Relaxed structures: Ge5Si3

One point defect at a time was put into Ge5Si3: Si-on-Ge antisite (site 1 of 5); Ge vacancy (site 5 of 5); Si interstitial. The perfect cell has 32 atoms. Its lattice was held, and the atoms relaxed.

Ge5Si3 (P3m1), relaxed in PBE (GPAW):
{"group": "P3m1", "cell": {"a": 3.986, "c": 13.086}, "sites": [["Ge", "1a", 0, 0, 0.4043], ["Ge", "1a", 0, 0, 0.5948], ["Ge", "1a", 0, 0, 0.9093], ["Ge", "1b", "1/3", "2/3", 0.1557], ["Ge", "1c", "2/3", "1/3", 0.8427], ["Si", "1a", 0, 0, 0.0942], ["Si", "1b", "1/3", "2/3", 0.343], ["Si", "1c", "2/3", "1/3", 0.656]]}

A neutral Si-on-Ge antisite (site 1 of 5) in Ge5Si3 (P3m1), 32-atom cell, relaxed in PBE (GPAW):
{"group": "P3m1", "cell": {"a": 7.971, "c": 13.086}, "sites": [["Ge", "1a", 0, 0, 0.5913], ["Ge", "1a", 0, 0, 0.9092], ["Ge", "1b", "1/3", "2/3", 0.8428], ["Ge", "1c", "2/3", "1/3", 0.156], ["Ge", "3d", 0.1663, 0.3326, 0.1563], ["Ge", "3d", 0.333, 0.1665, 0.8424], ["Ge", "3d", 0.5, 0.0001, 0.4044], ["Ge", "3d", 0.5, 0.0001, 0.9093], ["Ge", "3d", 0.5, 0.0001, 0.5949], ["Si", "1a", 0, 0, 0.094], ["Si", "1a", 0, 0, 0.4039], ["Si", "1b", "1/3", "2/3", 0.656], ["Si", "1c", "2/3", "1/3", 0.3433], ["Si", "3d", 0, 0.5, 0.0946], ["Si", "3d", 0.1643, 0.3286, 0.3441], ["Si", "3d", 0.3325, 0.1662, 0.6553]]}

A neutral Ge vacancy (site 5 of 5) in Ge5Si3 (P3m1), 32-atom cell, spin-polarized, relaxed in PBE (GPAW):
{"group": "P3m1", "cell": {"a": 7.971, "c": 13.086}, "sites": [["Ge", "1b", "1/3", "2/3", 0.4058], ["Ge", "1b", "1/3", "2/3", 0.5967], ["Ge", "1b", "1/3", "2/3", 0.9086], ["Ge", "1c", "2/3", "1/3", 0.8448], ["Ge", "3d", 0.0016, 0.5008, 0.1573], ["Ge", "3d", 0.1656, 0.3312, 0.844], ["Ge", "3d", 0.3246, 0.1623, 0.3977], ["Ge", "3d", 0.3303, 0.1652, 0.5916], ["Ge", "3d", 0.3311, 0.1656, 0.9158], ["Si", "1a", 0, 0, 0.3168], ["Si", "1b", "1/3", "2/3", 0.0938], ["Si", "1c", "2/3", "1/3", 0.6521], ["Si", "3d", 0.0006, 0.5003, 0.3439], ["Si", "3d", 0.1659, 0.3318, 0.6561], ["Si", "3d", 0.3251, 0.1625, 0.1022]]}

A neutral Si interstitial in Ge5Si3 (P3m1), 32-atom cell, relaxed in PBE (GPAW):
{"group": "P3m1", "cell": {"a": 7.971, "c": 13.086}, "sites": [["Ge", "1a", 0, 0, 0.4099], ["Ge", "1a", 0, 0, 0.6004], ["Ge", "1a", 0, 0, 0.9008], ["Ge", "1b", "1/3", "2/3", 0.8422], ["Ge", "1c", "2/3", "1/3", 0.1554], ["Ge", "3d", 0.0003, 0.5001, 0.5954], ["Ge", "3d", 0.0011, 0.5006, 0.91], ["Ge", "3d", 0.1627, 0.3255, 0.1525], ["Ge", "3d", 0.3369, 0.1685, 0.8421], ["Ge", "3d", 0.5027, 0.0054, 0.4043], ["Si", "1a", 0, 0, 0.0829], ["Si", "1b", "1/3", "2/3", 0.2726], ["Si", "1b", "1/3", "2/3", 0.6561], ["Si", "1c", "2/3", "1/3", 0.3405], ["Si", "3d", 0.0003, 0.5002, 0.0953], ["Si", "3d", 0.1658, 0.3316, 0.3399], ["Si", "3d", 0.335, 0.1675, 0.6567]]}
